Relaxed structures: BeCN2

A uniaxial stress strained BeCN2 along [001]. Positive strain is tensile. Indices refer to the conventional cell of the ordered crystal (I-4m2). The atoms and the rest of the lattice relaxed, so that the only stress is the imposed one.

BeCN2 (I-4m2), relaxed in LDA (Quantum ESPRESSO):
{"group": "I-4m2", "cell": {"a": 2.915, "c": 8.548}, "sites": [["Be", "2a", 0, 0, 0], ["C", "2c", 0, 0.5, 0.25], ["N", "4f", 0, 0.5, 0.1072]]}

BeCN2 (I-4m2), -2% uniaxial strain along [001], relaxed in r2SCAN (VASP):
{"group": "I-4m2", "cell": {"a": 2.995, "c": 8.416}, "sites": [["Be", "2a", 0, 0, 0], ["C", "2c", 0, 0.5, 0.25], ["N", "4f", 0, 0.5, 0.1051]]}

BeCN2 (I-4m2), -2% uniaxial strain along [001], relaxed in PBEsol (VASP):
{"group": "I-4m2", "cell": {"a": 2.985, "c": 8.421}, "sites": [["Be", "2a", 0, 0, 0], ["C", "2c", 0, 0.5, 0.25], ["N", "4f", 0, 0.5, 0.1045]]}

BeCN2 (I-4m2), -2% uniaxial strain along [001], relaxed in LDA (Quantum ESPRESSO):
{"group": "I-4m2", "cell": {"a": 2.94, "c": 8.377}, "sites": [["Be", "2a", 0, 0, 0], ["C", "2c", 0, 0.5, 0.25], ["N", "4f", 0, 0.5, 0.1047]]}

BeCN2 (I-4m2), -1% uniaxial strain along [001], relaxed in r2SCAN (VASP):
{"group": "I-4m2", "cell": {"a": 2.982, "c": 8.502}, "sites": [["Be", "2a", 0, 0, 0], ["C", "2c", 0, 0.5, 0.25], ["N", "4f", 0, 0.5, 0.1063]]}

BeCN2 (I-4m2), -1% uniaxial strain along [001], relaxed in PBEsol (VASP):
{"group": "I-4m2", "cell": {"a": 2.972, "c": 8.507}, "sites": [["Be", "2a", 0, 0, 0], ["C", "2c", 0, 0.5, 0.25], ["N", "4f", 0, 0.5, 0.1058]]}

BeCN2 (I-4m2), -1% uniaxial strain along [001], relaxed in LDA (Quantum ESPRESSO):
{"group": "I-4m2", "cell": {"a": 2.927, "c": 8.462}, "sites": [["Be", "2a", 0, 0, 0], ["C", "2c", 0, 0.5, 0.25], ["N", "4f", 0, 0.5, 0.106]]}

BeCN2 (I-4m2), +1% uniaxial strain along [001], relaxed in r2SCAN (VASP):
{"group": "I-4m2", "cell": {"a": 2.961, "c": 8.673}, "sites": [["Be", "2a", 0, 0, 0], ["C", "2c", 0, 0.5, 0.25], ["N", "4f", 0, 0.5, 0.1088]]}

BeCN2 (I-4m2), +1% uniaxial strain along [001], relaxed in PBEsol (VASP):
{"group": "I-4m2", "cell": {"a": 2.95, "c": 8.679}, "sites": [["Be", "2a", 0, 0, 0], ["C", "2c", 0, 0.5, 0.25], ["N", "4f", 0, 0.5, 0.1083]]}

BeCN2 (I-4m2), +1% uniaxial strain along [001], relaxed in LDA (Quantum ESPRESSO):
{"group": "I-4m2", "cell": {"a": 2.905, "c": 8.633}, "sites": [["Be", "2a", 0, 0, 0], ["C", "2c", 0, 0.5, 0.25], ["N", "4f", 0, 0.5, 0.1084]]}

BeCN2 (I-4m2), +2% uniaxial strain along [001], relaxed in r2SCAN (VASP):
{"group": "I-4m2", "cell": {"a": 2.952, "c": 8.759}, "sites": [["Be", "2a", 0, 0, 0], ["C", "2c", 0, 0.5, 0.25], ["N", "4f", 0, 0.5, 0.11]]}

BeCN2 (I-4m2), +2% uniaxial strain along [001], relaxed in PBEsol (VASP):
{"group": "I-4m2", "cell": {"a": 2.94, "c": 8.765}, "sites": [["Be", "2a", 0, 0, 0], ["C", "2c", 0, 0.5, 0.25], ["N", "4f", 0, 0.5, 0.1095]]}

BeCN2 (I-4m2), +2% uniaxial strain along [001], relaxed in LDA (Quantum ESPRESSO):
{"group": "I-4m2", "cell": {"a": 2.895, "c": 8.719}, "sites": [["Be", "2a", 0, 0, 0], ["C", "2c", 0, 0.5, 0.25], ["N", "4f", 0, 0.5, 0.1096]]}

BeCN2 (I-4m2), +2% uniaxial strain along [001], other dimensions held, relaxed in r2SCAN (VASP):
{"group": "I-4m2", "cell": {"a": 2.971, "c": 8.759}, "sites": [["Be", "2a", 0, 0, 0], ["C", "2c", 0, 0.5, 0.25], ["N", "4f", 0, 0.5, 0.1099]]}

BeCN2 (I-4m2), +2% uniaxial strain along [001], other dimensions held, relaxed in PBEsol (VASP):
{"group": "I-4m2", "cell": {"a": 2.96, "c": 8.765}, "sites": [["Be", "2a", 0, 0, 0], ["C", "2c", 0, 0.5, 0.25], ["N", "4f", 0, 0.5, 0.1094]]}

BeCN2 (I-4m2), +2% uniaxial strain along [001], other dimensions held, relaxed in LDA (Quantum ESPRESSO):
{"group": "I-4m2", "cell": {"a": 2.916, "c": 8.719}, "sites": [["Be", "2a", 0, 0, 0], ["C", "2c", 0, 0.5, 0.25], ["N", "4f", 0, 0.5, 0.1095]]}
